Relaxed structures: ScN

Films of ScN with (001) faces were cut to different thicknesses. Each has the bulk's composition, and bare surfaces. The in-plane lattice was held at the bulk's, and all atoms relaxed.

The (001) surface of ScN (Fm-3m), 4.5 Å film, relaxed in PBEsol (VASP):
4
Lattice="3.1626 0 0 0 3.1626 0 0 0 15.2363" pbc="T T F"
N 0 0 6.559
Sc 1.581 1.581 6.558
Sc 0 0 8.678
N 1.581 1.581 8.677

The (001) surface of ScN (Fm-3m), 6.7 Å film, relaxed in PBEsol (VASP):
6
Lattice="3.1626 0 0 0 3.1626 0 0 0 17.4726" pbc="T T F"
N 0 0 6.546
Sc 1.581 1.581 6.562
Sc 0 0 8.736
N 1.581 1.581 8.736
N 0 0 10.927
Sc 1.581 1.581 10.911

The (001) surface of ScN (Fm-3m), 8.9 Å film, relaxed in PBEsol (VASP):
8
Lattice="3.1626 0 0 0 3.1626 0 0 0 19.7089" pbc="T T F"
N 0 0 6.55
Sc 1.581 1.581 6.56
Sc 0 0 8.735
N 1.581 1.581 8.724
N 0 0 10.984
Sc 1.581 1.581 10.974
Sc 0 0 13.149
N 1.581 1.581 13.159

The (001) surface of ScN (Fm-3m), 11.2 Å film, relaxed in PBEsol (VASP):
10
Lattice="3.1626 0 0 0 3.1626 0 0 0 21.9452" pbc="T T F"
N 0 0 6.549
Sc 1.581 1.581 6.56
Sc 0 0 8.735
N 1.581 1.581 8.726
N 0 0 10.973
Sc 1.581 1.581 10.973
Sc 0 0 13.21
N 1.581 1.581 13.219
N 0 0 15.396
Sc 1.581 1.581 15.385
